Computed properties of WMoO6 (P6/mmm)

The starting structure is that of WO3 (P6/mmm), with half of the W replaced by Mo in one ordered arrangement.

The geometry is from PBEsol (VASP, 520 eV cutoff) under symmetry constraints. Single-point runs followed with the hybrid PBE0@PBE (GPAW). Values from the machine-learned potential PET-OMAD-S follow a separate relaxation.

Computing times, on virtual CPUs of a shared server
Method | k-points | One run
PBEsol (VASP) | 5×5×4 | not given
PBE0@PBE (GPAW) | 3×3×3 | 14 min on 8 CPUs
PET-OMAD-S | n/a | under 1 s on 1 CPU
One run is the wall time to compute the 24-atom cell from scratch, at fixed geometry with those k-points, plus any analysis of its bands, orbitals and charges, which differs between methods.

A machine-learned potential finds that this structure, once disturbed, distorts and gains at least 29 meV per atom. Spin-orbit coupling is left out of the properties listed below, though the crystal holds W.

Property | Method and value
Band gap (eV) | PBEsol gives 0.23, PBE0@PBE gives 2.48
Formation energy (eV/atom) | PBEsol gives −2.071
Volume per atom (Å³) | PBEsol gives 14.99, PET-OMAD-S gives 14.99
Bulk modulus (GPa) | PET-OMAD-S gives 171

The PBEsol gap is so narrow that the bands may be crossed or inverted.

At 0 K, PET-OMAD-S finds it unstable, with imaginary vibration at the zone centre (down to 280i cm⁻¹).

The crystal is hexagonal (P6/mmm). Its primitive cell in POSCAR format:
WMoO6
1.0
7.3934 0 0
-3.6967 6.4029 0
0 0 7.5986
O Mo W
18 3 3
Direct
0.2142 0.4284 0
0.5716 0.7858 0
0.7858 0.5716 0
0.7858 0.2142 0
0 0.5 0.2506
0.5 0 0.2506
0.5 0.5 0.2506
0.2142 0.7858 0
0.4284 0.2142 0
0.2157 0.4315 0.5
0.5685 0.7843 0.5
0.7843 0.5685 0.5
0.7843 0.2157 0.5
0 0.5 0.7494
0.5 0 0.7494
0.5 0.5 0.7494
0.2157 0.7843 0.5
0.4315 0.2157 0.5
0.5 0.5 0.5
0 0.5 0.5
0.5 0 0.5
0.5 0.5 0
0 0.5 0
0.5 0 0